Relaxed structures: TaPd3

In TaPd3, one Pd atom in 27 (site 2 of 2) was replaced by Be, Ca or Y. All runs used one cell of 36 atoms, in which the atoms and the lattice relaxed.

TaPd3 (I4/mmm), relaxed in r2SCAN+D3(BJ):
{"group": "I4/mmm", "cell": {"a": 3.875, "c": 7.968}, "sites": [["Pd", "2b", 0, 0, 0.5], ["Pd", "4d", 0, 0.5, 0.25], ["Ta", "2a", 0, 0, 0]]}

Be substituting for Pd (site 2 of 2) in TaPd3 (I4/mmm), 1 in 27, relaxed in r2SCAN:
{"group": "I-4m2", "cell": {"a": 11.599, "c": 8.069}, "sites": [["Be", "2d", 0, 0.5, 0.75], ["Pd", "2b", 0, 0, 0.5], ["Pd", "2c", 0, 0.5, 0.25], ["Pd", "8g", 0.1671, 0.1671, 0], ["Pd", "8h", 0.1602, 0.3398, 0.75], ["Pd", "8h", 0.1685, 0.3315, 0.25], ["Pd", "8i", 0, 0.1671, 0.7481], ["Pd", "8i", 0, 0.1673, 0.2516], ["Pd", "8i", 0, 0.3413, 0.5033], ["Ta", "2a", 0, 0, 0], ["Ta", "8g", 0.1665, 0.1665, 0.5], ["Ta", "8i", 0, 0.3299, 0.0051]]}

Be substituting for Pd (site 2 of 2) in TaPd3 (I4/mmm), 1 in 27, relaxed in PBEsol:
{"group": "I-4m2", "cell": {"a": 11.542, "c": 8.016}, "sites": [["Be", "2a", 0, 0, 0], ["Pd", "2b", 0, 0, 0.5], ["Pd", "2d", 0, 0.5, 0.75], ["Pd", "8g", 0.1603, 0.1603, 0], ["Pd", "8g", 0.1684, 0.1684, 0.5], ["Pd", "8h", 0.1671, 0.3329, 0.25], ["Pd", "8i", 0, 0.1593, 0.7529], ["Pd", "8i", 0, 0.3327, 0.5013], ["Pd", "8i", 0, 0.3329, 0.9983], ["Ta", "2c", 0, 0.5, 0.25], ["Ta", "8h", 0.1665, 0.3335, 0.75], ["Ta", "8i", 0, 0.17, 0.255]]}

Be substituting for Pd (site 2 of 2) in TaPd3 (I4/mmm), 1 in 27, relaxed in HSE06:
{"group": "I-4m2", "cell": {"a": 11.57, "c": 8.069}, "sites": [["Be", "2a", 0, 0, 0], ["Pd", "2b", 0, 0, 0.5], ["Pd", "2d", 0, 0.5, 0.75], ["Pd", "8g", 0.1597, 0.1597, 0], ["Pd", "8g", 0.1687, 0.1687, 0.5], ["Pd", "8h", 0.1672, 0.3328, 0.25], ["Pd", "8i", 0, 0.1582, 0.753], ["Pd", "8i", 0, 0.3328, 0.5017], ["Pd", "8i", 0, 0.3329, 0.998], ["Ta", "2c", 0, 0.5, 0.25], ["Ta", "8h", 0.1664, 0.3336, 0.75], ["Ta", "8i", 0, 0.1705, 0.256]]}

Be substituting for Pd (site 2 of 2) in TaPd3 (I4/mmm), 1 in 27, relaxed in HISS:
{"group": "I-4m2", "cell": {"a": 11.544, "c": 8.055}, "sites": [["Be", "2a", 0, 0, 0], ["Pd", "2b", 0, 0, 0.5], ["Pd", "2d", 0, 0.5, 0.75], ["Pd", "8g", 0.1597, 0.1597, 0], ["Pd", "8g", 0.1688, 0.1688, 0.5], ["Pd", "8h", 0.1672, 0.3328, 0.25], ["Pd", "8i", 0, 0.158, 0.7529], ["Pd", "8i", 0, 0.3328, 0.5019], ["Pd", "8i", 0, 0.3329, 0.9979], ["Ta", "2c", 0, 0.5, 0.25], ["Ta", "8h", 0.1663, 0.3337, 0.75], ["Ta", "8i", 0, 0.1706, 0.2563]]}

Ca substituting for Pd (site 2 of 2) in TaPd3 (I4/mmm), 1 in 27, relaxed in r2SCAN:
{"group": "I-4m2", "cell": {"a": 11.709, "c": 8.126}, "sites": [["Ca", "2a", 0, 0, 0], ["Pd", "2b", 0, 0, 0.5], ["Pd", "2d", 0, 0.5, 0.75], ["Pd", "8g", 0.1669, 0.1669, 0.5], ["Pd", "8g", 0.1678, 0.1678, 0], ["Pd", "8h", 0.1671, 0.3329, 0.25], ["Pd", "8i", 0, 0.1644, 0.7456], ["Pd", "8i", 0, 0.3314, 0.9996], ["Pd", "8i", 0, 0.3359, 0.5004], ["Ta", "2c", 0, 0.5, 0.25], ["Ta", "8h", 0.166, 0.334, 0.75], ["Ta", "8i", 0, 0.178, 0.2665]]}

Ca substituting for Pd (site 2 of 2) in TaPd3 (I4/mmm), 1 in 27, relaxed in PBEsol:
{"group": "I-4m2", "cell": {"a": 11.649, "c": 8.065}, "sites": [["Ca", "2a", 0, 0, 0], ["Pd", "2b", 0, 0, 0.5], ["Pd", "2d", 0, 0.5, 0.75], ["Pd", "8g", 0.1669, 0.1669, 0.5], ["Pd", "8g", 0.1679, 0.1679, 0], ["Pd", "8h", 0.1671, 0.3329, 0.25], ["Pd", "8i", 0, 0.1648, 0.7457], ["Pd", "8i", 0, 0.3315, 0.9998], ["Pd", "8i", 0, 0.3357, 0.5003], ["Ta", "2c", 0, 0.5, 0.25], ["Ta", "8h", 0.1661, 0.3339, 0.75], ["Ta", "8i", 0, 0.1774, 0.2654]]}

Ca substituting for Pd (site 2 of 2) in TaPd3 (I4/mmm), 1 in 27, relaxed in HSE06:
{"group": "I-4m2", "cell": {"a": 11.681, "c": 8.131}, "sites": [["Ca", "2a", 0, 0, 0], ["Pd", "2b", 0, 0, 0.5], ["Pd", "2d", 0, 0.5, 0.75], ["Pd", "8g", 0.1671, 0.1671, 0.5], ["Pd", "8g", 0.1676, 0.1676, 0], ["Pd", "8h", 0.1674, 0.3326, 0.25], ["Pd", "8i", 0, 0.1641, 0.7453], ["Pd", "8i", 0, 0.3316, 0.9996], ["Pd", "8i", 0, 0.3359, 0.5003], ["Ta", "2c", 0, 0.5, 0.25], ["Ta", "8h", 0.1656, 0.3344, 0.75], ["Ta", "8i", 0, 0.1789, 0.2679]]}

Ca substituting for Pd (site 2 of 2) in TaPd3 (I4/mmm), 1 in 27, relaxed in HISS:
{"group": "I-4m2", "cell": {"a": 11.654, "c": 8.12}, "sites": [["Ca", "2a", 0, 0, 0], ["Pd", "2b", 0, 0, 0.5], ["Pd", "2d", 0, 0.5, 0.75], ["Pd", "8g", 0.1672, 0.1672, 0.5], ["Pd", "8g", 0.1673, 0.1673, 0], ["Pd", "8h", 0.1675, 0.3325, 0.25], ["Pd", "8i", 0, 0.1639, 0.7453], ["Pd", "8i", 0, 0.3317, 0.9995], ["Pd", "8i", 0, 0.336, 0.5004], ["Ta", "2c", 0, 0.5, 0.25], ["Ta", "8h", 0.1655, 0.3345, 0.75], ["Ta", "8i", 0, 0.1792, 0.2685]]}

Y substituting for Pd (site 2 of 2) in TaPd3 (I4/mmm), 1 in 27, relaxed in r2SCAN:
{"group": "I-4m2", "cell": {"a": 11.741, "c": 8.117}, "sites": [["Pd", "2b", 0, 0, 0.5], ["Pd", "2d", 0, 0.5, 0.75], ["Pd", "8g", 0.1669, 0.1669, 0.5], ["Pd", "8g", 0.1684, 0.1684, 0], ["Pd", "8h", 0.1672, 0.3328, 0.25], ["Pd", "8i", 0, 0.1646, 0.747], ["Pd", "8i", 0, 0.332, 0.0006], ["Pd", "8i", 0, 0.3359, 0.5009], ["Ta", "2c", 0, 0.5, 0.25], ["Ta", "8h", 0.166, 0.334, 0.75], ["Ta", "8i", 0, 0.1796, 0.2685], ["Y", "2a", 0, 0, 0]]}

Y substituting for Pd (site 2 of 2) in TaPd3 (I4/mmm), 1 in 27, relaxed in PBEsol:
{"group": "I-4m2", "cell": {"a": 11.68, "c": 8.055}, "sites": [["Pd", "2b", 0, 0, 0.5], ["Pd", "2d", 0, 0.5, 0.75], ["Pd", "8g", 0.1668, 0.1668, 0.5], ["Pd", "8g", 0.1684, 0.1684, 0], ["Pd", "8h", 0.1671, 0.3329, 0.25], ["Pd", "8i", 0, 0.1648, 0.7473], ["Pd", "8i", 0, 0.3321, 0.0006], ["Pd", "8i", 0, 0.3357, 0.5009], ["Ta", "2c", 0, 0.5, 0.25], ["Ta", "8h", 0.1661, 0.3339, 0.75], ["Ta", "8i", 0, 0.1788, 0.2671], ["Y", "2a", 0, 0, 0]]}

Y substituting for Pd (site 2 of 2) in TaPd3 (I4/mmm), 1 in 27, relaxed in r2SCAN+D3(BJ):
{"group": "I-4m2", "cell": {"a": 11.683, "c": 8.072}, "sites": [["Pd", "2b", 0, 0, 0.5], ["Pd", "2d", 0, 0.5, 0.75], ["Pd", "8g", 0.1669, 0.1669, 0.5], ["Pd", "8g", 0.1683, 0.1683, 0], ["Pd", "8h", 0.1671, 0.3329, 0.25], ["Pd", "8i", 0, 0.1646, 0.7471], ["Pd", "8i", 0, 0.332, 0.0005], ["Pd", "8i", 0, 0.3358, 0.501], ["Ta", "2c", 0, 0.5, 0.25], ["Ta", "8h", 0.166, 0.334, 0.75], ["Ta", "8i", 0, 0.1792, 0.2677], ["Y", "2a", 0, 0, 0]]}

Y substituting for Pd (site 2 of 2) in TaPd3 (I4/mmm), 1 in 27, relaxed in HSE06:
{"group": "I-4m2", "cell": {"a": 11.71, "c": 8.125}, "sites": [["Pd", "2b", 0, 0, 0.5], ["Pd", "2c", 0, 0.5, 0.25], ["Pd", "8g", 0.1674, 0.1674, 0], ["Pd", "8h", 0.1669, 0.3331, 0.25], ["Pd", "8h", 0.168, 0.332, 0.75], ["Pd", "8i", 0, 0.164, 0.251], ["Pd", "8i", 0, 0.1679, 0.7506], ["Pd", "8i", 0, 0.3361, 0.497], ["Ta", "2a", 0, 0, 0], ["Ta", "8g", 0.1656, 0.1656, 0.5], ["Ta", "8i", 0, 0.3195, 0.02], ["Y", "2d", 0, 0.5, 0.75]]}

Y substituting for Pd (site 2 of 2) in TaPd3 (I4/mmm), 1 in 27, relaxed in HISS:
{"group": "I-4m2", "cell": {"a": 11.682, "c": 8.118}, "sites": [["Pd", "2b", 0, 0, 0.5], ["Pd", "2d", 0, 0.5, 0.75], ["Pd", "8g", 0.167, 0.167, 0.5], ["Pd", "8g", 0.1678, 0.1678, 0], ["Pd", "8h", 0.1676, 0.3324, 0.25], ["Pd", "8i", 0, 0.1636, 0.7467], ["Pd", "8i", 0, 0.3321, 0.0005], ["Pd", "8i", 0, 0.3361, 0.501], ["Ta", "2c", 0, 0.5, 0.25], ["Ta", "8h", 0.1654, 0.3346, 0.75], ["Ta", "8i", 0, 0.181, 0.2711], ["Y", "2a", 0, 0, 0]]}
